Computed properties of Ta5VNi2 (P-4m2)

Ta5VNi2 was derived from Ti3Ni (Pm-3n) by replacing Ti by Ta, then replacing 16.7% of the Ta by V in an ordered pattern.

How was it computed?
The geometry is from r2SCAN (our DFT code, 500 eV cutoff) under symmetry constraints. Single-point runs followed with the hybrid HSE06 (our DFT code) and the hybrid HSE12s (our DFT code). Values from the machine-learned potential PET-OMat-S follow a separate relaxation.

Computing times, on virtual CPUs of a shared AMD EPYC server
Method | k-points | One run
r2SCAN (our DFT code) | 7×7×7 | 55 s on 1 CPU
r2SCAN (VASP) | 7×7×7 | not given
HSE06 (our DFT code) | 6×6×6 | 86 s on 4 CPUs
HSE12s (our DFT code) | 6×6×6 | 2 min on 4 CPUs
PET-OMat-S | n/a | under 1 s on 1 CPU
PBEsol+DMFT (w2dynamics) | 8×8×8 | not given
One run is the wall time to compute the 8-atom cell from scratch, at fixed geometry with those k-points, plus any analysis of its bands, orbitals and charges, which differs between methods. DMFT's k-points and times are for primitive cells, which can have fewer atoms, and one run covers its bands and all the iterations of its loop.

The properties listed below are for a state with no moment on Ni. HSE06 tends to make a metal's bands too wide and its moments too large, so a GGA is often nearer to measurement. HSE12s tends to make a metal's bands too wide and its moments too large, so a GGA is often nearer to measurement. HSE12s is a refit of the screened hybrid HSE06, with more exact exchange of half the range. The density of states is a broadened average over interpolated bands, and can be 20% or more from the value at the Fermi level itself.

Where are the atoms?
The crystal is tetragonal (P-4m2). Its primitive cell in fractional coordinates:
a, b, c = 4.941, 5.035, 5.035 Å; α, β, γ = 90°, 90°, 90°
V 0.25 0 0.5
Ta 0.75 0 0.5
Ta 0.4967 0.7505 0
Ta 0.4967 0.2495 0
Ta 0.0033 0.5 0.7495
Ta 0.0033 0.5 0.2505
Ni 0.9996 0 0
Ni 0.5004 0.5 0.5

What is known of its stability?
At 0 K, PBEsol in our DFT code finds no imaginary vibration at the zone centre. Its r2SCAN energy of mixing from Ta3Ni and V3Ni in the Pm-3n structure is +24 meV/atom.

What does the calculation predict?
Property | Method and value
Formation energy (eV/atom) | r2SCAN gives −0.065, PET-OMat-S gives −0.067
Volume per atom (Å³) | r2SCAN gives 15.66, PET-OMat-S gives 15.85
Bulk modulus (GPa) | PET-OMat-S gives 192
Density of states within 0.4 eV of E_F (states/eV per atom) | r2SCAN gives 1.04, HSE06 gives 0.76, HSE12s gives 0.72

It has no band gap in r2SCAN, and the states at the Fermi level are mainly Ta d and V d. It has none in HSE06 or HSE12s either. Dynamical mean-field theory (PBEsol+DMFT in w2dynamics; U = 8.5 eV and J = 0.93 eV on Ni d; U = 4.9 eV and J = 0.64 eV on V d) describes the paramagnet at 600 K. Such results depend on U and J. The paramagnet is a Fermi liquid. It has a mass enhancement of 1.2 and no large unscreened d moment.